Relaxed structures: Ag2CdSnSTe3

In Ag2CdSnSTe3, every Cd atom was replaced by Mg, Ca or Hg. Each began in the structure of Ag2CdSnSTe3, and the atoms and the lattice relaxed within its symmetry.

Ag2CdSnSTe3 (Cc), relaxed in r2SCAN (our DFT code):
{"group": "Cc", "cell": {"a": 12.434, "b": 9.031, "c": 8.934, "beta": 90.93}, "sites": [["Ag", "4a", 0.2482, 0.4648, 0.5087], ["Ag", "4a", 0.4775, 0.24, 0.2566], ["Cd", "4a", 0.2501, 0.0146, 0.4947], ["S", "4a", 0.3715, 0.2432, 0.5048], ["Sn", "4a", 0.4874, 0.2345, 0.7322], ["Te", "4a", 0.1069, 0.0004, 0.242], ["Te", "4a", 0.121, 0.4948, 0.7552], ["Te", "4a", 0.3589, 0.2602, 0.9848]]}

Ag2CdSnSTe3 (Cc), relaxed in N12 (VASP):
{"group": "Cc", "cell": {"a": 12.392, "b": 8.962, "c": 8.876, "beta": 90.95}, "sites": [["Ag", "4a", 0.2477, 0.4692, 0.5035], ["Ag", "4a", 0.4783, 0.2386, 0.2606], ["Cd", "4a", 0.2498, 0.015, 0.4948], ["S", "4a", 0.3702, 0.2452, 0.506], ["Sn", "4a", 0.487, 0.236, 0.7325], ["Te", "4a", 0.107, 0.0017, 0.7426], ["Te", "4a", 0.1211, 0.495, 0.7511], ["Te", "4a", 0.3603, 0.2592, 0.9879]]}

Ag2CdSnSTe3 (Cc), relaxed in HISS (our DFT code):
{"group": "Cc", "cell": {"a": 12.373, "b": 9.019, "c": 8.943, "beta": 91.07}, "sites": [["Ag", "4a", 0.2478, 0.4698, 0.5003], ["Ag", "4a", 0.4787, 0.2436, 0.2616], ["Cd", "4a", 0.2498, 0.0152, 0.4964], ["S", "4a", 0.3709, 0.243, 0.5111], ["Sn", "4a", 0.4868, 0.234, 0.734], ["Te", "4a", 0.1076, 0.0054, 0.2433], ["Te", "4a", 0.1189, 0.4964, 0.7481], ["Te", "4a", 0.361, 0.2565, 0.9841]]}

Ag2MgSnSTe3 (Cc), relaxed in PBEsol (our DFT code):
{"group": "Cc", "cell": {"a": 12.295, "b": 8.86, "c": 8.782, "beta": 90.82}, "sites": [["Ag", "4a", 0.2492, 0.463, 0.5138], ["Ag", "4a", 0.4754, 0.2411, 0.2521], ["Mg", "4a", 0.2512, 0.0233, 0.4934], ["S", "4a", 0.3713, 0.2432, 0.4995], ["Sn", "4a", 0.4882, 0.2347, 0.7322], ["Te", "4a", 0.1093, 0.0032, 0.7417], ["Te", "4a", 0.1228, 0.4896, 0.7608], ["Te", "4a", 0.354, 0.2584, 0.9854]]}

Ag2MgSnSTe3 (Cc), relaxed in HISS (our DFT code):
{"group": "Cc", "cell": {"a": 12.3, "b": 8.979, "c": 8.917, "beta": 90.91}, "sites": [["Ag", "4a", 0.249, 0.4698, 0.5016], ["Ag", "4a", 0.4774, 0.2466, 0.2584], ["Mg", "4a", 0.251, 0.0227, 0.4969], ["S", "4a", 0.3704, 0.2401, 0.5113], ["Sn", "4a", 0.4871, 0.2334, 0.7344], ["Te", "4a", 0.1103, 0.0072, 0.2443], ["Te", "4a", 0.1191, 0.4945, 0.7498], ["Te", "4a", 0.3574, 0.2518, 0.9824]]}

Ag2MgSnSTe3 (Cc), relaxed in HSE06 (VASP):
{"group": "Cc", "cell": {"a": 12.339, "b": 9.0, "c": 8.939, "beta": 90.93}, "sites": [["Ag", "4a", 0.2486, 0.4672, 0.504], ["Ag", "4a", 0.4775, 0.2456, 0.2562], ["Mg", "4a", 0.251, 0.0218, 0.4966], ["S", "4a", 0.3703, 0.2394, 0.509], ["Sn", "4a", 0.4871, 0.2328, 0.7342], ["Te", "4a", 0.1106, 0.0058, 0.244], ["Te", "4a", 0.1202, 0.4933, 0.752], ["Te", "4a", 0.3563, 0.2533, 0.983]]}

Ag2HgSnSTe3 (Cc), relaxed in PBEsol (our DFT code) (doubtful: two programs disagree under PBEsol):
{"group": "Cc", "cell": {"a": 12.398, "b": 8.9, "c": 8.806, "beta": 91.04}, "sites": [["Ag", "4a", 0.2486, 0.4675, 0.5037], ["Ag", "4a", 0.4783, 0.2383, 0.2643], ["Hg", "4a", 0.2494, 0.0088, 0.4939], ["S", "4a", 0.3683, 0.2455, 0.501], ["Sn", "4a", 0.4871, 0.2352, 0.7314], ["Te", "4a", 0.1055, 0.0052, 0.7412], ["Te", "4a", 0.1226, 0.492, 0.7513], ["Te", "4a", 0.3618, 0.2634, 0.9922]]}

Ag2HgSnSTe3 (Cc), relaxed in N12 (VASP):
{"group": "Cc", "cell": {"a": 12.45, "b": 8.968, "c": 8.888, "beta": 90.99}, "sites": [["Ag", "4a", 0.2477, 0.4698, 0.5011], ["Ag", "4a", 0.4799, 0.2368, 0.2652], ["Hg", "4a", 0.2486, 0.0082, 0.4936], ["S", "4a", 0.3695, 0.2457, 0.5063], ["Sn", "4a", 0.4863, 0.2364, 0.7318], ["Te", "4a", 0.1051, 0.0028, 0.7416], ["Te", "4a", 0.1212, 0.4967, 0.7489], ["Te", "4a", 0.3632, 0.2615, 0.9905]]}

Ag2HgSnSTe3 (Cc), relaxed in HISS (our DFT code):
{"group": "Cc", "cell": {"a": 12.316, "b": 9.009, "c": 8.978, "beta": 91.39}, "sites": [["Ag", "4a", 0.2472, 0.4692, 0.4969], ["Ag", "4a", 0.4789, 0.2438, 0.2672], ["Hg", "4a", 0.2498, 0.008, 0.4954], ["S", "4a", 0.3695, 0.2418, 0.5126], ["Sn", "4a", 0.4867, 0.2322, 0.7344], ["Te", "4a", 0.1071, 0.0054, 0.2423], ["Te", "4a", 0.1191, 0.4956, 0.7447], ["Te", "4a", 0.3633, 0.2585, 0.9855]]}

Ag2HgSnSTe3 (Cc), relaxed in HSE06 (VASP):
{"group": "Cc", "cell": {"a": 12.396, "b": 9.04, "c": 9.006, "beta": 91.42}, "sites": [["Ag", "4a", 0.2464, 0.4663, 0.5024], ["Ag", "4a", 0.4793, 0.2423, 0.2637], ["Hg", "4a", 0.25, 0.0064, 0.4945], ["S", "4a", 0.3701, 0.2421, 0.5095], ["Sn", "4a", 0.4867, 0.2321, 0.7333], ["Te", "4a", 0.1064, 0.0038, 0.2412], ["Te", "4a", 0.1201, 0.4954, 0.7492], ["Te", "4a", 0.3626, 0.2614, 0.9852]]}

Ag2MgSnSTe3 (Cc), held on the lattice of Ag2CdSnSTe3, relaxed in r2SCAN (our DFT code):
{"group": "Cc", "cell": {"a": 12.434, "b": 9.031, "c": 8.935, "beta": 90.93}, "sites": [["Ag", "4a", 0.2496, 0.4663, 0.5067], ["Ag", "4a", 0.477, 0.2437, 0.2561], ["Mg", "4a", 0.2507, 0.0217, 0.4954], ["S", "4a", 0.3698, 0.2393, 0.5066], ["Sn", "4a", 0.4874, 0.2331, 0.7334], ["Te", "4a", 0.11, 0.0035, 0.2429], ["Te", "4a", 0.1209, 0.4928, 0.754], ["Te", "4a", 0.3561, 0.2543, 0.9839]]}

Ag2MgSnSTe3 (Cc), held on the lattice of Ag2CdSnSTe3, relaxed in PBEsol (our DFT code):
{"group": "Cc", "cell": {"a": 12.355, "b": 8.902, "c": 8.798, "beta": 90.98}, "sites": [["Ag", "4a", 0.249, 0.465, 0.5111], ["Ag", "4a", 0.476, 0.2411, 0.2546], ["Mg", "4a", 0.2515, 0.0233, 0.494], ["S", "4a", 0.3705, 0.2441, 0.5004], ["Sn", "4a", 0.4881, 0.2352, 0.7326], ["Te", "4a", 0.1093, 0.0031, 0.7421], ["Te", "4a", 0.1223, 0.4902, 0.7579], ["Te", "4a", 0.3548, 0.2578, 0.9863]]}

Ag2MgSnSTe3 (Cc), held on the lattice of Ag2CdSnSTe3, relaxed in HISS (our DFT code):
{"group": "Cc", "cell": {"a": 12.376, "b": 9.019, "c": 8.941, "beta": 91.08}, "sites": [["Ag", "4a", 0.2487, 0.4704, 0.5014], ["Ag", "4a", 0.4781, 0.2463, 0.2591], ["Mg", "4a", 0.2512, 0.0226, 0.497], ["S", "4a", 0.37, 0.2403, 0.5117], ["Sn", "4a", 0.4868, 0.2337, 0.7345], ["Te", "4a", 0.1102, 0.0077, 0.2441], ["Te", "4a", 0.1186, 0.4953, 0.7491], ["Te", "4a", 0.3578, 0.2517, 0.9821]]}

Ag2MgSnSTe3 (Cc), held on the lattice of Ag2CdSnSTe3, relaxed in HSE06 (VASP):
{"group": "Cc", "cell": {"a": 12.438, "b": 9.047, "c": 8.965, "beta": 91.1}, "sites": [["Ag", "4a", 0.2483, 0.4686, 0.503], ["Ag", "4a", 0.4784, 0.2452, 0.2575], ["Mg", "4a", 0.2513, 0.0218, 0.4969], ["S", "4a", 0.3697, 0.2399, 0.5097], ["Sn", "4a", 0.4868, 0.2332, 0.7343], ["Te", "4a", 0.1106, 0.0063, 0.244], ["Te", "4a", 0.1195, 0.4943, 0.7506], ["Te", "4a", 0.357, 0.2528, 0.983]]}
